Relaxed structures: RuNiSi2

Biaxial strain was applied to RuNiSi2 in the (100) plane. Positive strain is tensile. The atoms and the rest of the lattice relaxed, so that the only stress is the imposed one.

RuNiSi2 (P21), relaxed in LDA (VASP):
{"group": "P2_1", "cell": {"a": 4.536, "b": 4.58, "c": 4.538, "beta": 90.05}, "sites": [["Ni", "2a", 0.3997, 0.3532, 0.6448], ["Ru", "2a", 0.121, 0.1455, 0.1524], ["Si", "2a", 0.093, 0.6574, 0.3475], ["Si", "2a", 0.4009, 0.8438, 0.8302]]}

RuNiSi2 (P21), -0.8% biaxial strain in the (100) plane, relaxed in LDA (VASP):
{"group": "P2_1", "cell": {"a": 4.502, "b": 4.543, "c": 4.573, "beta": 90.08}, "sites": [["Ni", "2a", 0.3546, 0.6464, 0.599], ["Ru", "2a", 0.1524, 0.3541, 0.1217], ["Si", "2a", 0.1692, 0.1564, 0.5984], ["Si", "2a", 0.3483, 0.8431, 0.0922]]}

RuNiSi2 (P21), -0.8% biaxial strain in the (100) plane, relaxed in PBE (our DFT code):
{"group": "P2_1", "cell": {"a": 4.568, "b": 4.607, "c": 4.641, "beta": 90.09}, "sites": [["Ni", "2a", 0.3562, 0.8547, 0.4005], ["Ru", "2a", 0.1516, 0.1453, 0.8778], ["Si", "2a", 0.1679, 0.3429, 0.4017], ["Si", "2a", 0.3481, 0.6571, 0.9092]]}

RuNiSi2 (P21), +0.8% biaxial strain in the (100) plane, relaxed in LDA (VASP):
{"group": "P2_1", "cell": {"a": 4.503, "b": 4.616, "c": 4.575, "beta": 90.03}, "sites": [["Ni", "2a", 0.3986, 0.3529, 0.644], ["Ru", "2a", 0.1204, 0.1451, 0.1522], ["Si", "2a", 0.0939, 0.6581, 0.3469], ["Si", "2a", 0.4002, 0.844, 0.8297]]}

RuNiSi2 (P21), +0.8% biaxial strain in the (100) plane, relaxed in PBE (our DFT code):
{"group": "P2_1", "cell": {"a": 4.57, "b": 4.682, "c": 4.642, "beta": 90.1}, "sites": [["Ni", "2a", 0.3982, 0.1461, 0.3579], ["Ru", "2a", 0.121, 0.3554, 0.8487], ["Si", "2a", 0.0927, 0.8415, 0.6533], ["Si", "2a", 0.4, 0.6569, 0.1689]]}

RuNiSi2 (P21), +1.6% biaxial strain in the (100) plane, relaxed in LDA (VASP):
{"group": "P2_1", "cell": {"a": 4.472, "b": 4.653, "c": 4.611, "beta": 90.03}, "sites": [["Ni", "2a", 0.3974, 0.3526, 0.6428], ["Ru", "2a", 0.12, 0.1446, 0.1519], ["Si", "2a", 0.0947, 0.6587, 0.3463], ["Si", "2a", 0.3995, 0.8441, 0.8294]]}

RuNiSi2 (P21), +1.6% biaxial strain in the (100) plane, relaxed in PBE (our DFT code):
{"group": "P2_1", "cell": {"a": 4.539, "b": 4.719, "c": 4.679, "beta": 90.09}, "sites": [["Ni", "2a", 0.3971, 0.1464, 0.3592], ["Ru", "2a", 0.1207, 0.356, 0.8491], ["Si", "2a", 0.0936, 0.8408, 0.6538], ["Si", "2a", 0.3993, 0.6568, 0.1691]]}

RuNiSi2 (P21), +1.6% biaxial strain in the (100) plane, relaxed in r2SCAN (our DFT code):
{"group": "P2_1", "cell": {"a": 4.496, "b": 4.685, "c": 4.639, "beta": 90.05}, "sites": [["Ni", "2a", 0.3968, 0.3531, 0.6417], ["Ru", "2a", 0.1209, 0.1437, 0.1509], ["Si", "2a", 0.0948, 0.6588, 0.3468], ["Si", "2a", 0.3991, 0.8444, 0.8286]]}

RuNiSi2 (P21), +1.6% biaxial strain in the (100) plane, other dimensions held, relaxed in LDA (VASP):
{"group": "P2_1", "cell": {"a": 4.537, "b": 4.653, "c": 4.611, "beta": 90.05}, "sites": [["Ni", "2a", 0.3975, 0.3544, 0.6415], ["Ru", "2a", 0.1215, 0.1441, 0.1513], ["Si", "2a", 0.0924, 0.6588, 0.3466], ["Si", "2a", 0.4002, 0.8427, 0.8302]]}

RuNiSi2 (P21), +1.6% biaxial strain in the (100) plane, other dimensions held, relaxed in PBE (our DFT code):
{"group": "P2_1", "cell": {"a": 4.605, "b": 4.719, "c": 4.679, "beta": 90.11}, "sites": [["Ni", "2a", 0.3968, 0.1441, 0.3607], ["Ru", "2a", 0.1223, 0.3568, 0.8499], ["Si", "2a", 0.0912, 0.8408, 0.6536], ["Si", "2a", 0.4, 0.6583, 0.1683]]}
